Relaxed structures: TaWS2Se2

In a sheet of TaWS2Se2, one Se atom in 12 (next to 1 Ta and 2 W) was replaced by As, Br or Sb. All runs used one cell of 36 atoms, in which the atoms and the in-plane lattice relaxed.

As substituting for Se (next to 1 Ta and 2 W) in a sheet of TaWS2Se2, 1 in 12, relaxed in r2SCAN:
36
Lattice="-5.7763 9.9935 0 -5.7763 -9.9935 0 0 0 16.2799" pbc="T T F"
Se -4.83 -5.007 6.53
Se -7.69 -3.343 6.543
Se -7.663 0.006 6.544
As -4.858 1.666 6.452
Se -7.663 3.325 6.544
Se -7.69 6.674 6.543
Se -4.83 8.338 6.53
Se -4.826 -8.328 6.572
Se -4.838 -1.66 6.561
Se -1.938 0.022 6.552
Se -1.938 3.309 6.552
Se -4.838 4.991 6.561
W -5.795 -6.629 8.223
W -5.771 -3.362 8.221
Ta -8.661 -1.664 8.244
W -0.019 -0.033 8.223
W -5.723 0.072 8.235
W -5.723 3.259 8.235
Ta -8.661 4.995 8.244
W -5.771 6.693 8.221
Ta -2.9 -1.643 8.256
Ta -8.626 1.666 8.264
Ta -2.93 1.666 8.3
Ta -2.9 4.974 8.256
S -4.844 -8.328 9.695
S -4.841 -5.006 9.733
S -7.673 -3.341 9.725
S -4.86 -1.683 9.72
S -7.655 -0.012 9.74
S -7.655 3.343 9.74
S -4.86 5.014 9.72
S -7.673 6.672 9.725
S -4.841 8.337 9.733
S -7.671 -6.676 9.763
S -1.894 0.013 9.763
S -4.845 1.666 9.813

As substituting for Se (next to 1 Ta and 2 W) in a sheet of TaWS2Se2, 1 in 12, relaxed in PBEsol:
36
Lattice="-5.699 9.873 0 -5.699 -9.873 0 0 0 16.2799" pbc="T T F"
As -4.797 1.646 6.422
Se -4.764 -4.946 6.52
Se -7.589 -3.309 6.536
Se -1.89 -3.273 6.536
Se -7.548 0.007 6.532
Se -1.922 0.023 6.542
Se -7.548 3.284 6.532
Se -1.922 3.268 6.542
Se -4.764 8.237 6.52
Se -4.754 -8.227 6.559
Se -4.775 -1.636 6.552
Se -4.775 4.927 6.552
W -5.721 -6.555 8.219
W -5.692 -3.317 8.221
Ta -8.541 -1.641 8.242
W -0.022 -0.027 8.219
W -5.639 0.062 8.248
W -5.639 3.229 8.248
Ta -8.541 4.932 8.242
W -5.692 6.608 8.221
Ta -2.87 -1.612 8.261
Ta -8.497 1.646 8.261
Ta -2.912 1.645 8.307
Ta -2.87 4.903 8.261
S -4.775 -8.227 9.692
S -4.776 -4.949 9.736
S -7.572 -3.304 9.728
S -4.804 -1.666 9.738
S -4.804 4.957 9.738
S -7.572 6.595 9.728
S -4.776 8.24 9.736
S -7.563 -6.6 9.771
S -7.547 -0.013 9.752
S -1.864 0.018 9.771
S -4.783 1.646 9.838
S -7.547 3.304 9.752

Br substituting for Se (next to 1 Ta and 2 W) in a sheet of TaWS2Se2, 1 in 12, relaxed in r2SCAN:
36
Lattice="-5.7845 10.0094 0 -5.7845 -10.0094 0 0 0 16.2799" pbc="T T F"
Se -7.689 -6.674 6.533
Se -7.708 -3.352 6.542
Se -1.924 -3.321 6.542
Se -7.701 -0.011 6.535
Se -1.905 0.001 6.533
Br -4.836 1.668 6.477
Se -7.701 3.347 6.535
Se -4.828 -8.341 6.575
Se -4.84 -5.009 6.575
Se -4.843 -1.696 6.561
Se -4.843 5.032 6.561
Se -4.84 8.346 6.575
W -5.8 -6.678 8.238
W -5.814 -3.344 8.236
W -5.802 -0.038 8.224
W -0.016 0.005 8.238
W -5.802 3.374 8.224
W -5.814 6.68 8.236
Ta -8.649 -1.679 8.258
Ta -2.884 -1.642 8.256
Ta -8.628 1.668 8.258
Ta -2.848 1.668 8.254
Ta -8.649 5.015 8.258
Ta -2.884 4.979 8.256
S -4.838 -8.341 9.72
S -4.85 -5.007 9.722
S -4.865 -1.674 9.727
S -7.666 -0.009 9.749
S -4.843 1.668 9.662
S -7.666 3.346 9.749
S -4.865 5.011 9.727
S -4.85 8.343 9.722
S -7.685 -6.689 9.758
S -7.7 -3.352 9.751
S -1.9 0.016 9.758
S -7.7 6.689 9.751

Br substituting for Se (next to 1 Ta and 2 W) in a sheet of TaWS2Se2, 1 in 12, relaxed in PBEsol:
36
Lattice="-5.7159 9.8808 0 -5.7159 -9.8808 0 0 0 16.2799" pbc="T T F"
Se -7.597 -6.585 6.524
Se -7.614 -3.306 6.532
Se -1.898 -3.281 6.532
Se -4.784 -1.672 6.547
Se -7.611 -0.01 6.527
Se -1.881 -0.002 6.524
Br -4.779 1.647 6.497
Se -7.611 3.304 6.527
Se -4.784 4.965 6.547
Se -4.771 -8.234 6.56
Se -4.783 -4.945 6.563
Se -4.783 8.238 6.563
W -5.729 -6.595 8.237
W -5.739 -3.298 8.236
W -5.731 -0.033 8.224
W -0.013 0.008 8.237
W -5.731 3.327 8.224
W -5.739 6.591 8.236
Ta -8.552 -1.657 8.258
Ta -2.854 -1.628 8.255
Ta -8.534 1.647 8.257
Ta -2.817 1.647 8.252
Ta -2.854 4.921 8.255
Ta -8.552 4.951 8.258
S -4.783 -8.234 9.731
S -4.794 -4.943 9.731
S -4.806 -1.649 9.737
S -4.788 1.647 9.682
S -4.806 4.943 9.737
S -4.794 8.236 9.731
S -7.593 -6.6 9.763
S -7.603 -3.307 9.759
S -7.575 -0.008 9.756
S -1.877 0.013 9.763
S -7.575 3.302 9.756
S -7.603 6.6 9.759

Sb substituting for Se (next to 1 Ta and 2 W) in a sheet of TaWS2Se2, 1 in 12, relaxed in r2SCAN:
36
Lattice="-5.7631 9.9939 0 -5.7631 -9.9939 0 0 0 16.2799" pbc="T T F"
Sb -4.854 1.666 6.135
Se -4.818 -5.009 6.539
Se -7.636 0.007 6.543
Se -7.636 3.324 6.543
Se -4.818 8.34 6.539
Se -4.806 -8.328 6.574
Se -7.677 -3.354 6.553
Se -1.914 -3.308 6.553
Se -4.821 -1.674 6.576
Se -1.944 0.02 6.554
Se -1.944 3.312 6.554
Se -4.821 5.005 6.576
W -5.783 -6.637 8.225
W -5.762 -3.366 8.23
Ta -8.636 -1.662 8.248
W -0.02 -0.026 8.225
Ta -8.636 4.993 8.248
W -5.762 6.697 8.23
Ta -2.895 -1.624 8.273
W -5.698 0.052 8.258
Ta -8.578 1.666 8.263
Ta -2.96 1.666 8.319
W -5.698 3.28 8.258
Ta -2.895 4.955 8.273
S -4.822 -8.328 9.689
S -4.828 -5.012 9.736
S -7.665 -3.346 9.732
S -4.862 -1.688 9.739
S -4.862 5.019 9.739
S -7.665 6.677 9.732
S -4.828 8.344 9.736
S -7.651 -6.692 9.778
S -7.631 -0.014 9.751
S -1.888 0.029 9.778
S -4.839 1.666 9.827
S -7.631 3.345 9.751

Sb substituting for Se (next to 1 Ta and 2 W) in a sheet of TaWS2Se2, 1 in 12, relaxed in PBEsol:
36
Lattice="-5.6816 9.8643 0 -5.6816 -9.8643 0 0 0 16.2799" pbc="T T F"
Sb -4.795 1.644 6.116
Se -4.749 -4.942 6.53
Se -7.569 -3.314 6.542
Se -1.888 -3.263 6.542
Se -7.515 0.013 6.529
Se -1.925 0.019 6.531
Se -7.515 3.275 6.529
Se -1.925 3.269 6.531
Se -4.749 8.23 6.53
Se -4.75 -1.644 6.571
Se -10.414 1.644 6.562
Se -4.75 4.932 6.571
W -5.707 -6.559 8.221
W -5.684 -3.318 8.23
Ta -8.506 -1.635 8.247
W -0.026 -0.017 8.221
Ta -8.506 4.923 8.247
W -5.684 6.606 8.23
Ta -2.852 -1.593 8.274
W -5.619 0.048 8.276
Ta -8.443 1.644 8.261
Ta -2.931 1.644 8.313
W -5.619 3.24 8.276
Ta -2.852 4.881 8.274
S -4.753 -8.22 9.688
S -4.759 -4.949 9.738
S -7.56 -3.304 9.739
S -7.56 6.592 9.739
S -4.759 8.237 9.738
S -7.543 -6.612 9.788
S -4.797 -1.666 9.754
S -7.521 -0.014 9.771
S -1.861 0.036 9.788
S -7.521 3.302 9.771
S -4.797 4.954 9.754
S -4.769 1.644 9.858
